Relaxed structures: Fe3Ir

One point defect at a time was put into Fe3Ir: Ir-on-Fe antisite (next to 4 Fe and 4 Ir); H interstitial. The perfect cell has 32 atoms. Its lattice was held, and the atoms relaxed.

A neutral Ir-on-Fe antisite (next to 4 Fe and 4 Ir) in Fe3Ir (P4/mmm), 32-atom cell, spin-polarized, relaxed in PBEsol:
{"group": "Immm", "cell": {"a": 8.246, "b": 8.246, "c": 11.535}, "sites": [["Fe", "2b", 0, 0.5, 0.5], ["Fe", "2c", 0, 0, 0.5], ["Fe", "2d", 0, 0.5, 0], ["Fe", "4i", 0, 0, 0.2472], ["Fe", "4j", 0, 0.5, 0.2543], ["Fe", "8k", 0.25, 0.25, 0.25], ["Fe", "8m", 0.2458, 0.5, 0.3736], ["Fe", "8m", 0.2496, 0, 0.3746], ["Fe", "8n", 0.2475, 0.2487, 0], ["Ir", "2a", 0, 0, 0], ["Ir", "8l", 0, 0.2477, 0.3762], ["Ir", "8l", 0, 0.2582, 0.1291]]}

A neutral H interstitial in Fe3Ir (P4/mmm), 32-atom cell, spin-polarized, relaxed in PBEsol:
{"group": "Fmm2", "cell": {"a": 11.535, "b": 11.662, "c": 11.662}, "sites": [["Fe", "8c", 0, 0.1248, 0.2406], ["Fe", "8c", 0, 0.1249, 0.49], ["Fe", "8c", 0, 0.1257, 0.9912], ["Fe", "8c", 0, 0.1292, 0.7371], ["Fe", "8d", 0.1247, 0, 0.3654], ["Fe", "8d", 0.1302, 0, 0.8681], ["Fe", "16e", 0.1251, 0.2496, 0.1152], ["Fe", "16e", 0.2497, 0.1255, 0.4907], ["Fe", "16e", 0.25, 0.1251, 0.2402], ["H", "4a", 0, 0, 0.8088], ["Ir", "8d", 0.1249, 0, 0.1157], ["Ir", "8d", 0.1258, 0, 0.6143], ["Ir", "16e", 0.1252, 0.2498, 0.3655]]}
